Relaxed structures: NbN

Biaxial strain was applied to NbN in the (0001) plane. Positive strain is tensile. The atoms and the rest of the lattice relaxed, so that the only stress is the imposed one.

NbN (P63/mmc), -1% biaxial strain in the (0001) plane, relaxed in PBE (GPAW):
{"group": "P6_3/mmc", "cell": {"a": 2.947, "c": 5.58}, "sites": [["N", "2a", 0, 0, 0], ["Nb", "2c", "1/3", "2/3", 0.25]]}

NbN (P63/mmc), +1% biaxial strain in the (0001) plane, relaxed in PBE (GPAW):
{"group": "P6_3/mmc", "cell": {"a": 3.007, "c": 5.522}, "sites": [["N", "2a", 0, 0, 0], ["Nb", "2c", "1/3", "2/3", 0.25]]}

NbN (P63/mmc), +2% biaxial strain in the (0001) plane, relaxed in PBE (GPAW):
{"group": "P6_3/mmc", "cell": {"a": 3.036, "c": 5.494}, "sites": [["N", "2a", 0, 0, 0], ["Nb", "2c", "1/3", "2/3", 0.25]]}

NbN (P63/mmc), +2% biaxial strain in the (0001) plane, other dimensions held, relaxed in PBE (GPAW):
{"group": "P6_3/mmc", "cell": {"a": 3.036, "c": 5.551}, "sites": [["N", "2a", 0, 0, 0], ["Nb", "2c", "1/3", "2/3", 0.25]]}
